Computed properties of CsYIn2Br6 (R3)

This crystal was modelled from CsYIn2Cl6 (R3) by replacing Cl by Br.

Method
The geometry is from PBEsol (our DFT code, 420 eV cutoff) under symmetry constraints. Values from the hybrid HSE06 (our DFT code) and r2SCAN (our DFT code) follow a separate relaxation.

Computing times, on virtual CPUs of a shared AMD EPYC server
Method | k-points | One run
PBEsol (our DFT code) | 4×4×4 | 33 s on 1 CPU
r2SCAN (our DFT code) | 4×4×4 | 43 s on 1 CPU
MS1 (VASP) | 4×4×4 | not given
HSE06 (our DFT code) | 2×2×2 | 53 s on 1 CPU
HISS (our DFT code) | 2×2×2 | 61 s on 1 CPU
One run is the wall time to compute the 10-atom cell from scratch, at fixed geometry with those k-points, plus any analysis of its bands, orbitals and charges, which differs between methods. Semilocal runs correct the energies, forces and stresses of HSE06 (our DFT code) and HISS (our DFT code) for a coarse k-mesh, and a single run's time leaves them out.

The formation energy's elemental references include the Br2 molecule. The HSE06 k-mesh is coarse, which can put its gap about 0.05 eV off.

Properties
Property | Method and value
Band gap (eV) | PBEsol gives 2.74, HSE06 gives 3.98, r2SCAN gives 3.37
Formation energy (eV/atom) | PBEsol gives −1.488, HSE06 gives −1.584, r2SCAN gives −1.677
Volume per atom (Å³) | PBEsol gives 39.40, HSE06 gives 42.68, r2SCAN gives 41.27
Mean static permittivity | PBEsol gives 11.1, r2SCAN gives 12.6

In PBEsol the gap is indirect; the valence edge is mainly In s and Br p. Local-orbital LDA in the program SIESTA disagrees on the volume per atom, giving 34.74 Å³. Local-orbital LDA in the program CP2K disagrees on the volume per atom, giving 35.98 Å³. The machine-learned potential SevenNet-l3i5 has no result, as it relaxes the crystal to another structure.

Stability
At 0 K, PBEsol finds no imaginary vibration at the zone centre, though r2SCAN finds almost no stiffness against one strain.

Structure
The crystal is trigonal (R3). Its primitive cell in POSCAR format:
CsYIn2Br6
1.0
4.0278 2.3255 7.0112
-4.0278 2.3255 7.0112
0 -4.6509 7.0112
Br Y In Cs
6 1 2 1
Direct
0.7426 0.1659 0.4303
0.1659 0.4303 0.7426
0.4303 0.7426 0.1659
0.3572 0.8915 0.5583
0.8915 0.5583 0.3572
0.5583 0.3572 0.8915
0.5173 0.5173 0.5173
0.7142 0.7142 0.7142
0.1966 0.1966 0.1966
0 0 0